Relaxed structures: U2Co2Al

Films of U2Co2Al with (100) faces were cut to different thicknesses. Each has the bulk's composition, and bare surfaces. Indices refer to the conventional cell of the ordered crystal (P4/mbm). The in-plane lattice was held at the bulk's, and all atoms relaxed.

U2Co2Al (P4/mbm), relaxed in PBEsol:
{"group": "P4/mbm", "cell": {"a": 6.999, "c": 3.338}, "sites": [["Al", "2a", 0, 0, 0], ["Co", "4g", 0.1376, 0.6376, 0], ["U", "4h", 0.1711, 0.3289, 0.5]]}

The (100) surface of U2Co2Al (P4/mbm), 3.5 Å film, spin-polarized, relaxed in PBEsol:
5
Lattice="6.999 0 0 0 3.3376 0 0 0 15.3959" pbc="T T F"
U 2.547 1.669 6.769
Co 4.766 0 6.908
Al 0 0 7.698
Co 2.233 0 8.488
U 4.452 1.669 8.627

The (100) surface of U2Co2Al (P4/mbm), 3.5 Å film, spin-polarized, relaxed in r2SCAN (doubtful):
5
Lattice="7.0504 0 0 0 3.3555 0 0 0 15.3959" pbc="T T F"
U 2.591 1.678 6.266
Co 4.748 0 7.472
Al 0 0 7.698
Co 2.302 0 7.923
U 4.46 1.678 9.13

The (100) surface of U2Co2Al (P4/mbm), 7.0 Å film, spin-polarized, relaxed in PBEsol:
10
Lattice="6.999 0 0 0 3.3376 0 0 0 18.8963" pbc="T T F"
U 2.385 1.669 6.604
Co 4.443 0 7.055
Al 0 0 7.695
Co 2.432 0 8.652
U 4.738 1.669 8.852
U 1.238 1.669 10.044
Co 5.931 0 10.245
Al 3.5 0 11.202
Co 0.943 0 11.841
U 5.885 1.669 12.292

The (100) surface of U2Co2Al (P4/mbm), 10.5 Å film, spin-polarized, relaxed in PBEsol:
15
Lattice="6.999 0 0 0 3.3376 0 0 0 22.3967" pbc="T T F"
U 2.386 1.669 6.589
Co 4.435 0 7.073
Al 6.985 0 7.663
Co 2.447 0 8.691
U 4.749 1.669 8.868
U 1.191 1.669 10.014
Co 6.012 0 10.267
Al 3.499 0 11.198
Co 0.987 0 12.129
U 5.808 1.669 12.383
U 2.25 1.669 13.529
Co 4.552 0 13.706
Al 0.014 0 14.734
Co 2.564 0 15.324
U 4.613 1.669 15.808

The (100) surface of U2Co2Al (P4/mbm), 14.0 Å film, spin-polarized, relaxed in PBEsol:
20
Lattice="6.999 0 0 0 3.3376 0 0 0 25.8972" pbc="T T F"
U 2.388 1.669 6.587
Co 4.436 0 7.088
Al 6.99 0 7.65
Co 2.448 0 8.706
U 4.769 1.669 8.867
U 1.186 1.669 10.004
Co 6.017 0 10.284
Al 3.506 0 11.177
Co 0.956 0 12.171
U 5.799 1.669 12.402
U 2.3 1.669 13.495
Co 4.455 0 13.726
Al 0.007 0 14.72
Co 2.518 0 15.613
U 4.685 1.669 15.893
U 1.269 1.669 17.03
Co 5.947 0 17.191
Al 3.49 0 18.247
Co 0.937 0 18.809
U 5.887 1.669 19.311
